Computed properties of Ba3Ti2SnO9 (Amm2)

Ba3Ti2SnO9 was derived from Pb3Ti2SnO9 (Pm; itself made from PbTiO3 by substitution) by replacing Pb by Ba.

Method
We optimised the atoms and lattice with plane-wave PBE in VASP, keeping the symmetry. We then ran the hybrid PBE0 (VASP) on the result. For comparison we relaxed it with the machine-learned potential MACE-MPA-0.

Computing times, on virtual CPUs of a shared server
Method | k-points | One run
PBE (VASP) | 4×6×3 | 4.5 min on 2 CPUs
LAK (VASP) | 4×6×3 | 7 min on 2 CPUs
PBE0 (VASP) | 2×3×2 | 11 min on 6 CPUs
MACE-MPA-0 | n/a | under 1 s on 1 CPU
One run is the wall time to compute the 15-atom cell from scratch, at fixed geometry with those k-points, plus any analysis of its bands, orbitals and charges, which differs between methods.

The cell's proportions changed by 26% as it relaxed. A machine-learned potential finds that this structure, once disturbed, distorts and gains at least 11 meV per atom. The PBE0 k-mesh misses a band edge, which was reached by a step of 0.13 eV along the PBE bands. In PBE, the conduction edge lies off the points of symmetry and was only roughly located, which at times puts the electron mass 10% or more off.

Properties
Band gap (eV): PBE gives 2.32, PBE0 gives 4.58
Formation energy (eV/atom): PBE gives −2.779, MACE-MPA-0 gives −2.916
Volume per atom (Å³): PBE gives 13.72, MACE-MPA-0 gives 13.65
Harmonic-mean electron mass (m_e): PBE gives 2.336

In PBE the gap is indirect; the valence edge is mainly O p; the conduction edge is mainly Ti d. Local-orbital AM05 in the program SIESTA has no result, as its relaxation didn't settle in 14 steps.

Stability
At 0 K, MACE-MPA-0 finds it unstable, with imaginary vibration at the zone centre (down to 250i cm⁻¹).

Structure
The crystal is orthorhombic (Amm2). Its primitive cell in extended XYZ format, in Å:
15
Lattice="0 -5.7592 -0.6661 4.0879 0 0 0 1.8817 8.9571" pbc="T T T"
O 0 -3.475 5.314
O 2.044 -2.136 6.98
O 2.044 -1.79 3.997
O 0 -0.217 2.747
O 2.044 -4.754 3.67
O 2.044 -4.427 0.879
O 0 -0.889 8.556
O 2.044 -1.537 1.123
O 2.044 0.664 7.288
Ti 2.044 -0.124 2.786
Ti 2.044 -0.79 8.539
Sn 2.044 -3.402 5.322
Ba 0 -3.711 8.255
Ba 0 -0.561 5.651
Ba 0 -3.034 2.396